Relaxed structures: InP

Films of InP with (10-10) faces were cut to different thicknesses. Each has the bulk's composition, and bare surfaces. The in-plane lattice was held at the bulk's, and all atoms relaxed.

The (10-10) surface of InP (P63mc), 7.2 Å film, relaxed in PBE (CP2K):
8
Lattice="6.9262 0 0 0 4.2196 0 0 0 17.7905" pbc="T T F"
P 5.988 2.11 6.167
In 3.641 2.11 7.006
In 6.677 0 7.494
P 2.396 0 7.745
P 5.859 0 10.046
In 3.213 0 10.297
In 0.178 2.11 10.785
P 2.525 2.11 11.623

The (10-10) surface of InP (P63mc), 10.8 Å film, relaxed in PBE (CP2K):
12
Lattice="6.9262 0 0 0 4.2196 0 0 0 21.3834" pbc="T T F"
P 6.041 2.11 6.162
In 3.691 2.11 6.959
In 6.698 0 7.512
P 2.42 0 7.671
P 5.902 0 10.021
In 3.298 0 10.156
In 6.761 2.11 11.227
P 2.439 2.11 11.363
P 5.884 2.11 13.712
In 3.235 2.11 13.871
In 0.228 0 14.424
P 2.578 0 15.222

The (10-10) surface of InP (P63mc), 14.4 Å film, relaxed in PBE (CP2K):
16
Lattice="6.9262 0 0 0 4.2196 0 0 0 24.9763" pbc="T T F"
P 6.063 2.11 6.134
In 3.71 2.11 6.922
In 6.712 0 7.49
P 2.438 0 7.634
P 5.93 0 10.001
In 3.333 0 10.111
In 6.77 2.11 11.229
P 2.444 2.11 11.301
In 3.307 2.11 13.747
P 5.907 2.11 13.676
In 6.796 0 14.866
P 2.467 0 14.975
P 5.901 0 17.342
In 3.249 0 17.486
In 0.247 2.11 18.055
P 2.6 2.11 18.843
